Crystal record: BaSrRuTiO6 (F-43m)

This crystal was derived from Sr2RuSnO6 (I4/m; itself made from SrRuO3 by substitution) by replacing 50% of the Sr by Ba in an ordered pattern, then replacing Sn by Ti.

Our DFT code relaxed the cell in PBE, with our DFT code's soft PAW datasets, plane waves to 420 eV, Gaussian smearing of 0.1 eV. A copy was also relaxed with the machine-learned potential MACE-MPA-0.

Computing times, on virtual CPUs of a shared Intel Xeon (Granite Rapids) server
Method | k-points | One run
PBE (our DFT code) | 7×7×7 | 1.8 min on 2 CPUs
r2SCAN (VASP) | 7×7×7 | not given
HSEsol (our DFT code) | 4×4×4 | 80 s on 6 CPUs
MACE-MPA-0 | n/a | under 1 s on 1 CPU
One run is the wall time to compute the 10-atom cell from scratch, at fixed geometry with those k-points, plus any analysis of its bands, orbitals and charges, which differs between methods.

The density of states is a broadened average over interpolated bands, and can be 20% or more from the value at the Fermi level itself. Bulk BaSrRuTiO6 was computed with parallel spins. At its relaxed geometry under PBE, the lower of two antiparallel starts ends about 50 meV per magnetic atom higher, and no other order was tried.

The crystal is cubic, F-43m (No. 216), with a = 7.969 Å. Its sites are O 24f (0, 0, 0.249); Ba 4c (1/4, 1/4, 1/4); Sr 4d (1/4, 1/4, 3/4); Ru 4b (0, 0, 1/2); Ti 4a (0, 0, 0).

Property | PBE | MACE-MPA-0
Formation energy (eV/atom) | −2.456 | −2.590
Spin moment per atom (μB) | 0.20 | n/a
Volume per atom (Å³) | 12.65 | 12.85
Bulk modulus (GPa) | n/a | 170
Density of states at E_F (states/eV per atom) | 0.25 | n/a

It has no band gap in PBE. In Quantum ESPRESSO, PBE converged to another spin state.

At 0 K, MACE-MPA-0 finds no imaginary vibration in a supercell of 80 atoms.